Ag9AlGa5 (R3)

Ag9AlGa5 was modelled from Ag3Al2 (P-3m1) by replacing 83.3% of the Al by Ga in an ordered pattern.

How was it computed?
We optimised the atoms and lattice with plane-wave r2SCAN in our DFT code, keeping the symmetry. For comparison we relaxed it with the hybrid HSE06 (our DFT code) and PBEsol (our DFT code).

Computing times, on virtual CPUs of a shared AMD EPYC server
Method | k-points | One run
r2SCAN (our DFT code) | 5×5×5 | 2.2 min on 1 CPU
r2SCAN (VASP) | 5×5×5 | not given
PBEsol (our DFT code) | 5×5×5 | 71 s on 1 CPU
SCAN (VASP) | 5×5×5 | not given
HISS+SOC (our DFT code) | 5×5×5 | 7.4 min on 16 CPUs
HSE06 (our DFT code) | 5×5×5 | 93 s on 8 CPUs
One run is the wall time to compute the 15-atom cell from scratch, at fixed geometry with those k-points, plus any analysis of its bands, orbitals and charges, which differs between methods.

A machine-learned potential finds that this structure, once disturbed, distorts and gains at least 9 meV per atom. HSE06 tends to make a metal's bands too wide and its moments too large, so a GGA is often nearer to measurement. The density of states is a broadened average over interpolated bands, and can be 20% or more from the value at the Fermi level itself. The k-mesh alone can make changes of about 3% in the density of states, so its trend here is hardly resolved.

Where are the atoms?
{"space_group": "R3 (No. 146, hexagonal axes)", "abc_angstrom": [7.631, 7.631, 16.178], "angles": [90, 90, 120], "sites": [["Al", "3a", 0, 0, 0.2844], ["Ga", "3a", 0, 0, 0.6142], ["Ga", "3a", 0, 0, 0.9462], ["Ga", "9b", 0.0028, 0.3359, 0.0523], ["Ag", "9b", 0.6651, 0.0006, 0.3322], ["Ag", "3a", 0, 0, 0.1195], ["Ag", "3a", 0, 0, 0.4531], ["Ag", "3a", 0, 0, 0.7841], ["Ag", "9b", 0.328, 0.0009, 0.215]]}

What does the calculation predict?
Property | r2SCAN | HSE06 | PBEsol
Formation energy (eV/atom) | 0.054 | 0.024 | 0.016
Volume per atom (Å³) | 18.13 | 18.54 | 17.67
Density of states within 0.4 eV of E_F (states/eV per atom) | 0.25 | 0.23 | 0.26

It has no band gap in r2SCAN. It has none in HISS+SOC or HSE06 either.

What is known of its stability?
At 0 K, PBEsol finds it unstable, with imaginary vibration at the zone centre (down to 28i cm⁻¹). In r2SCAN it is unstable against its elements.